Crystal record: CaCo2SiP (I4mm)

The starting structure is a calculated one from the Open Quantum Materials Database.

Structure relaxed by r2SCAN in our DFT code. Also run on that structure: the hybrid HSE06 (our DFT code). Relaxed separately: PBEsol (our DFT code) and the machine-learned potential MACE-MPA-0.

Computing times, on virtual CPUs of a shared AMD EPYC server
Method | k-points | One run
r2SCAN (our DFT code) | 11×11×11 | 60 s on 1 CPU
r2SCAN (VASP) | 11×11×11 | not given
PBEsol (our DFT code) | 11×11×11 | 41 s on 1 CPU
v2-sregTM (VASP) | 11×11×11 | not given
r2SCAN+rVV10 (our DFT code) | 11×11×11 | 36 s on 1 CPU
HSE06 (our DFT code) | 10×10×10 | 57 s on 8 CPUs
MACE-MPA-0 | n/a | under 1 s on 1 CPU
PBEsol+DMFT (w2dynamics) | 10×10×10 | not given
One run is the wall time to compute the 5-atom cell from scratch, at fixed geometry with those k-points, plus any analysis of its bands, orbitals and charges, which differs between methods. DMFT's k-points and times are for primitive cells, which can have fewer atoms, and one run covers its bands and all the iterations of its loop.

The properties listed below are for a state with no moment on Co. The formation energy's elemental references include orthorhombic P. HSE06 tends to make a metal's bands too wide and its moments too large, so a GGA is often nearer to measurement. The density of states is a broadened average over interpolated bands, and can be 20% or more from the value at the Fermi level itself.

Tetragonal, I4mm (No. 107), with a = 3.802 Å, c = 9.793 Å
Si 2a (0, 0, 0.368)
P 2a (0, 0, 0.627)
Ca 2a (0, 0, 0.001)
Co 4b (0, 1/2, 0.244)

At 0 K, PBEsol finds no imaginary vibration at the zone centre.

Formation energy (eV/atom): r2SCAN gives −0.728, PBEsol gives −0.843, MACE-MPA-0 gives −0.764
Volume per atom (Å³): r2SCAN gives 14.16, PBEsol gives 13.90, MACE-MPA-0 gives 14.78
Bulk modulus (GPa): PBEsol gives 131, MACE-MPA-0 gives 88
Density of states at E_F (states/eV per atom): r2SCAN gives 0.54, HSE06 gives 0.22, PBEsol gives 0.62
Shear modulus (GPa): PBEsol gives 92, MACE-MPA-0 gives 64
Debye temperature from elasticity (K): PBEsol gives 575, MACE-MPA-0 gives 484
Highest phonon at Γ (cm⁻¹): PBEsol gives 393, MACE-MPA-0 gives 339

It has no band gap in r2SCAN, and the states at the Fermi level are mainly Co d. It has none in HSE06 either. Dynamical mean-field theory (PBEsol+DMFT in w2dynamics; U = 7.3 eV and J = 0.88 eV on Co d; a static U of 2 eV on P p) describes the paramagnet at 600 K. Such results depend on U and J, and some true Mott insulators stay metals. The paramagnet is a Fermi liquid. It has a mass enhancement of 1.3 and no large unscreened d moment.